Relaxed structures: K3NaFeCl6

In K3NaFeCl6, one K atom in 12 was replaced by Rb, Sr or Cs. All runs used one cell of 44 atoms, in which the atoms and the lattice relaxed.

K3NaFeCl6 (R-3c), spin-polarized, relaxed in r2SCAN (our DFT code):
{"group": "R-3c", "cell": {"a": 12.018, "c": 13.708}, "sites": [["Cl", "36f", 0.0273, 0.1797, 0.3927], ["Fe", "6b", 0, 0, 0], ["K", "18e", 0, 0.3767, 0.25], ["Na", "6a", 0, 0, 0.25]]}

K3NaFeCl6 (R-3c), spin-polarized, relaxed in PBEsol (our DFT code):
{"group": "R-3c", "cell": {"a": 11.887, "c": 13.649}, "sites": [["Cl", "36f", 0.0272, 0.1794, 0.3937], ["Fe", "6b", 0, 0, 0], ["K", "18e", 0, 0.3768, 0.25], ["Na", "6a", 0, 0, 0.25]]}

K3NaFeCl6 (R-3c), spin-polarized, relaxed in HSE06 (VASP):
{"group": "R-3c", "cell": {"a": 12.131, "c": 13.824}, "sites": [["Cl", "36f", 0.0272, 0.1789, 0.393], ["Fe", "6b", 0, 0, 0], ["K", "18e", 0, 0.376, 0.25], ["Na", "6a", 0, 0, 0.25]]}

Rb substituting for K in K3NaFeCl6 (R-3c), 1 in 12, spin-polarized, relaxed in r2SCAN (our DFT code):
{"group": "C2", "cell": {"a": 19.497, "b": 12.05, "c": 11.636, "beta": 122.55}, "sites": [["Cl", "4c", 0.0165, 0.9349, 0.245], ["Cl", "4c", 0.0176, 0.4362, 0.751], ["Cl", "4c", 0.0855, 0.706, 0.9563], ["Cl", "4c", 0.0861, 0.2096, 0.4538], ["Cl", "4c", 0.104, 0.2732, 0.168], ["Cl", "4c", 0.1049, 0.7707, 0.6717], ["Cl", "4c", 0.146, 0.4784, 0.5811], ["Cl", "4c", 0.1471, 0.9766, 0.0842], ["Cl", "4c", 0.1653, 0.5432, 0.2959], ["Cl", "4c", 0.1678, 0.0426, 0.8013], ["Cl", "4c", 0.2315, 0.8154, 0.4996], ["Cl", "4c", 0.2318, 0.3136, 0.9974], ["Fe", "4c", 0.1255, 0.3762, 0.3748], ["Fe", "4c", 0.1261, 0.8741, 0.8784], ["K", "2a", 0, 0.4983, 0], ["K", "4c", 0.0603, 0.6855, 0.374], ["K", "4c", 0.0608, 0.1854, 0.876], ["K", "4c", 0.1891, 0.5637, 0.8751], ["K", "4c", 0.1897, 0.065, 0.3747], ["K", "4c", 0.2497, 0.7519, 0.2506], ["Na", "2a", 0, 0.8696, 0], ["Na", "2b", 0, 0.3731, 0.5], ["Na", "4c", 0.2496, 0.3785, 0.2485], ["Rb", "2b", 0, 0.9977, 0.5]]}

Rb substituting for K in K3NaFeCl6 (R-3c), 1 in 12, spin-polarized, relaxed in PBEsol (our DFT code):
{"group": "C2", "cell": {"a": 19.412, "b": 11.908, "c": 11.52, "beta": 122.57}, "sites": [["Cl", "4c", 0.0165, 0.9363, 0.2457], ["Cl", "4c", 0.0172, 0.4374, 0.7513], ["Cl", "4c", 0.0863, 0.7077, 0.9561], ["Cl", "4c", 0.0865, 0.2109, 0.4538], ["Cl", "4c", 0.1031, 0.273, 0.1691], ["Cl", "4c", 0.1041, 0.7705, 0.6728], ["Cl", "4c", 0.1469, 0.4788, 0.5797], ["Cl", "4c", 0.1479, 0.9767, 0.083], ["Cl", "4c", 0.1648, 0.542, 0.2955], ["Cl", "4c", 0.1668, 0.0406, 0.8015], ["Cl", "4c", 0.2318, 0.3119, 0.9968], ["Cl", "4c", 0.2321, 0.8143, 0.4996], ["Fe", "4c", 0.1254, 0.3764, 0.3746], ["Fe", "4c", 0.1261, 0.8739, 0.8783], ["K", "2a", 0, 0.498, 0], ["K", "4c", 0.0605, 0.6867, 0.3736], ["K", "4c", 0.0608, 0.1862, 0.8756], ["K", "4c", 0.1892, 0.5625, 0.8755], ["K", "4c", 0.1895, 0.0642, 0.3752], ["K", "4c", 0.25, 0.7523, 0.2508], ["Na", "2a", 0, 0.8726, 0], ["Na", "2b", 0, 0.3756, 0.5], ["Na", "4c", 0.2495, 0.3757, 0.248], ["Rb", "2b", 0, 0.9979, 0.5]]}

Rb substituting for K in K3NaFeCl6 (R-3c), 1 in 12, spin-polarized, relaxed in HSE06 (our DFT code):
{"group": "C2", "cell": {"a": 19.693, "b": 12.171, "c": 11.725, "beta": 122.29}, "sites": [["Cl", "4c", 0.0162, 0.9356, 0.2444], ["Cl", "4c", 0.0168, 0.4367, 0.7501], ["Cl", "4c", 0.086, 0.708, 0.9566], ["Cl", "4c", 0.0863, 0.2113, 0.4543], ["Cl", "4c", 0.1039, 0.2733, 0.1692], ["Cl", "4c", 0.1049, 0.771, 0.6731], ["Cl", "4c", 0.146, 0.4785, 0.5796], ["Cl", "4c", 0.1472, 0.9762, 0.083], ["Cl", "4c", 0.1651, 0.5417, 0.2953], ["Cl", "4c", 0.1672, 0.0402, 0.8013], ["Cl", "4c", 0.232, 0.3126, 0.9979], ["Cl", "4c", 0.2324, 0.8152, 0.5009], ["Fe", "4c", 0.1254, 0.3763, 0.3747], ["Fe", "4c", 0.1262, 0.8739, 0.8785], ["K", "2a", 0, 0.4992, 0], ["K", "4c", 0.061, 0.6867, 0.3746], ["K", "4c", 0.0613, 0.1863, 0.8768], ["K", "4c", 0.1887, 0.5625, 0.8746], ["K", "4c", 0.189, 0.0641, 0.374], ["K", "4c", 0.2499, 0.7511, 0.2508], ["Na", "2a", 0, 0.872, 0], ["Na", "2b", 0, 0.375, 0.5], ["Na", "4c", 0.2494, 0.3765, 0.2478], ["Rb", "2b", 0, 0.9985, 0.5]]}

Sr substituting for K in K3NaFeCl6 (R-3c), 1 in 12, spin-polarized, relaxed in r2SCAN (our DFT code):
{"group": "C2", "cell": {"a": 19.668, "b": 11.966, "c": 11.405, "beta": 122.52}, "sites": [["Cl", "4c", 0.0188, 0.4362, 0.7504], ["Cl", "4c", 0.0247, 0.9378, 0.2692], ["Cl", "4c", 0.0798, 0.1976, 0.4587], ["Cl", "4c", 0.0821, 0.7095, 0.9492], ["Cl", "4c", 0.0985, 0.78, 0.6541], ["Cl", "4c", 0.1016, 0.2704, 0.1688], ["Cl", "4c", 0.1443, 0.9811, 0.076], ["Cl", "4c", 0.1479, 0.475, 0.5846], ["Cl", "4c", 0.1572, 0.0441, 0.778], ["Cl", "4c", 0.1664, 0.543, 0.2905], ["Cl", "4c", 0.2319, 0.3129, 0.0039], ["Cl", "4c", 0.2325, 0.811, 0.497], ["Fe", "4c", 0.1232, 0.8757, 0.871], ["Fe", "4c", 0.125, 0.3755, 0.3745], ["K", "2a", 0, 0.4982, 0], ["K", "4c", 0.0617, 0.1897, 0.8748], ["K", "4c", 0.0627, 0.6804, 0.3711], ["K", "4c", 0.1887, 0.5638, 0.8771], ["K", "4c", 0.1903, 0.0659, 0.3794], ["K", "4c", 0.2487, 0.754, 0.2453], ["Na", "2a", 0, 0.8754, 0], ["Na", "2b", 0, 0.372, 0.5], ["Na", "4c", 0.2488, 0.3753, 0.2514], ["Sr", "2b", 0, 0.9968, 0.5]]}

Sr substituting for K in K3NaFeCl6 (R-3c), 1 in 12, spin-polarized, relaxed in PBEsol (our DFT code):
{"group": "C2", "cell": {"a": 19.502, "b": 11.842, "c": 11.333, "beta": 122.88}, "sites": [["Cl", "4c", 0.018, 0.4364, 0.7508], ["Cl", "4c", 0.0241, 0.9373, 0.2706], ["Cl", "4c", 0.0805, 0.1987, 0.4577], ["Cl", "4c", 0.0823, 0.7102, 0.9478], ["Cl", "4c", 0.098, 0.7817, 0.6538], ["Cl", "4c", 0.1019, 0.269, 0.1694], ["Cl", "4c", 0.1441, 0.9808, 0.0737], ["Cl", "4c", 0.148, 0.4752, 0.585], ["Cl", "4c", 0.1566, 0.0448, 0.7773], ["Cl", "4c", 0.1652, 0.5411, 0.2924], ["Cl", "4c", 0.2334, 0.3144, 0.0044], ["Cl", "4c", 0.2337, 0.8097, 0.4965], ["Fe", "4c", 0.1225, 0.8766, 0.869], ["Fe", "4c", 0.1247, 0.3743, 0.3747], ["K", "2a", 0, 0.4974, 0], ["K", "4c", 0.0609, 0.1903, 0.874], ["K", "4c", 0.0625, 0.6811, 0.372], ["K", "4c", 0.189, 0.5644, 0.8767], ["K", "4c", 0.1912, 0.0636, 0.3796], ["K", "4c", 0.2485, 0.754, 0.2447], ["Na", "2a", 0, 0.8751, 0], ["Na", "2b", 0, 0.3728, 0.5], ["Na", "4c", 0.2483, 0.375, 0.2514], ["Sr", "2b", 0, 0.9976, 0.5]]}

Sr substituting for K in K3NaFeCl6 (R-3c), 1 in 12, spin-polarized, relaxed in HSE06 (our DFT code):
{"group": "C2", "cell": {"a": 19.803, "b": 12.071, "c": 11.528, "beta": 122.42}, "sites": [["Cl", "4c", 0.0177, 0.4349, 0.749], ["Cl", "4c", 0.0244, 0.9373, 0.272], ["Cl", "4c", 0.079, 0.2, 0.4544], ["Cl", "4c", 0.0817, 0.7077, 0.9498], ["Cl", "4c", 0.0991, 0.7817, 0.6508], ["Cl", "4c", 0.101, 0.2722, 0.1706], ["Cl", "4c", 0.1438, 0.98, 0.0769], ["Cl", "4c", 0.147, 0.473, 0.5824], ["Cl", "4c", 0.1555, 0.0467, 0.7704], ["Cl", "4c", 0.1658, 0.5402, 0.2948], ["Cl", "4c", 0.2317, 0.316, 0.0055], ["Cl", "4c", 0.2353, 0.8102, 0.4981], ["Fe", "4c", 0.1228, 0.8766, 0.8685], ["Fe", "4c", 0.1241, 0.3736, 0.3748], ["K", "2a", 0, 0.5013, 0], ["K", "4c", 0.0608, 0.6823, 0.3695], ["K", "4c", 0.0641, 0.1869, 0.8774], ["K", "4c", 0.1888, 0.0638, 0.376], ["K", "4c", 0.1894, 0.5665, 0.8774], ["K", "4c", 0.2469, 0.7532, 0.2411], ["Na", "2a", 0, 0.8729, 0], ["Na", "2b", 0, 0.3703, 0.5], ["Na", "4c", 0.2495, 0.8776, 0.7476], ["Sr", "2b", 0, 0.9948, 0.5]]}

Cs substituting for K in K3NaFeCl6 (R-3c), 1 in 12, spin-polarized, relaxed in r2SCAN (our DFT code):
{"group": "C2", "cell": {"a": 19.577, "b": 12.07, "c": 11.671, "beta": 122.18}, "sites": [["Cl", "4c", 0.0155, 0.4384, 0.7491], ["Cl", "4c", 0.0184, 0.9346, 0.2389], ["Cl", "4c", 0.0862, 0.7069, 0.9568], ["Cl", "4c", 0.0875, 0.2145, 0.4555], ["Cl", "4c", 0.1026, 0.2743, 0.1673], ["Cl", "4c", 0.1068, 0.7658, 0.6802], ["Cl", "4c", 0.1471, 0.4814, 0.58], ["Cl", "4c", 0.1487, 0.9755, 0.0843], ["Cl", "4c", 0.1665, 0.545, 0.2935], ["Cl", "4c", 0.1706, 0.0371, 0.8107], ["Cl", "4c", 0.2278, 0.3095, 0.993], ["Cl", "4c", 0.2321, 0.8184, 0.5035], ["Cs", "2b", 0, 0.9951, 0.5], ["Fe", "4c", 0.1263, 0.3792, 0.3744], ["Fe", "4c", 0.1275, 0.8717, 0.8827], ["K", "2a", 0, 0.4981, 0], ["K", "4c", 0.0606, 0.1845, 0.8765], ["K", "4c", 0.0627, 0.687, 0.3745], ["K", "4c", 0.188, 0.0668, 0.3734], ["K", "4c", 0.188, 0.5601, 0.8745], ["K", "4c", 0.2495, 0.2535, 0.7495], ["Na", "2a", 0, 0.8714, 0], ["Na", "2b", 0, 0.3767, 0.5], ["Na", "4c", 0.2468, 0.3753, 0.2409]]}

Cs substituting for K in K3NaFeCl6 (R-3c), 1 in 12, spin-polarized, relaxed in PBEsol (our DFT code):
{"group": "C2", "cell": {"a": 19.493, "b": 11.931, "c": 11.542, "beta": 122.25}, "sites": [["Cl", "4c", 0.0163, 0.4382, 0.75], ["Cl", "4c", 0.017, 0.9353, 0.2389], ["Cl", "4c", 0.0867, 0.7072, 0.9573], ["Cl", "4c", 0.0879, 0.2148, 0.4554], ["Cl", "4c", 0.1016, 0.2749, 0.1694], ["Cl", "4c", 0.1055, 0.7665, 0.6802], ["Cl", "4c", 0.1481, 0.4806, 0.5779], ["Cl", "4c", 0.1495, 0.9757, 0.0836], ["Cl", "4c", 0.1657, 0.5436, 0.2937], ["Cl", "4c", 0.1699, 0.0375, 0.8094], ["Cl", "4c", 0.2295, 0.3094, 0.9946], ["Cl", "4c", 0.2317, 0.8174, 0.5021], ["Cs", "2b", 0, 0.9962, 0.5], ["Fe", "4c", 0.1263, 0.3788, 0.3745], ["Fe", "4c", 0.1272, 0.8721, 0.8819], ["K", "2a", 0, 0.4988, 0], ["K", "4c", 0.0617, 0.1853, 0.876], ["K", "4c", 0.0623, 0.6864, 0.3722], ["K", "4c", 0.1876, 0.0667, 0.3749], ["K", "4c", 0.1878, 0.56, 0.8757], ["K", "4c", 0.2497, 0.753, 0.2499], ["Na", "2a", 0, 0.8715, 0], ["Na", "2b", 0, 0.3764, 0.5], ["Na", "4c", 0.2477, 0.3751, 0.2434]]}

Cs substituting for K in K3NaFeCl6 (R-3c), 1 in 12, spin-polarized, relaxed in HSE06 (our DFT code):
{"group": "C2", "cell": {"a": 19.75, "b": 12.199, "c": 11.773, "beta": 122.05}, "sites": [["Cl", "4c", 0.0152, 0.4378, 0.7484], ["Cl", "4c", 0.0174, 0.9345, 0.2381], ["Cl", "4c", 0.0864, 0.7079, 0.957], ["Cl", "4c", 0.0878, 0.2152, 0.456], ["Cl", "4c", 0.1029, 0.2746, 0.1688], ["Cl", "4c", 0.1066, 0.7671, 0.6809], ["Cl", "4c", 0.1468, 0.4811, 0.5783], ["Cl", "4c", 0.1488, 0.9748, 0.0838], ["Cl", "4c", 0.1661, 0.5436, 0.2933], ["Cl", "4c", 0.1703, 0.0362, 0.8105], ["Cl", "4c", 0.2285, 0.3101, 0.9939], ["Cl", "4c", 0.2326, 0.8185, 0.5042], ["Cs", "2b", 0, 0.9964, 0.5], ["Fe", "4c", 0.1263, 0.3789, 0.3745], ["Fe", "4c", 0.1275, 0.8718, 0.8826], ["K", "2a", 0, 0.4989, 0], ["K", "4c", 0.0616, 0.1851, 0.8782], ["K", "4c", 0.063, 0.6871, 0.3744], ["K", "4c", 0.1874, 0.066, 0.3726], ["K", "4c", 0.1876, 0.5601, 0.8739], ["K", "4c", 0.2497, 0.2524, 0.7495], ["Na", "2a", 0, 0.8719, 0], ["Na", "2b", 0, 0.3768, 0.5], ["Na", "4c", 0.247, 0.3751, 0.2412]]}
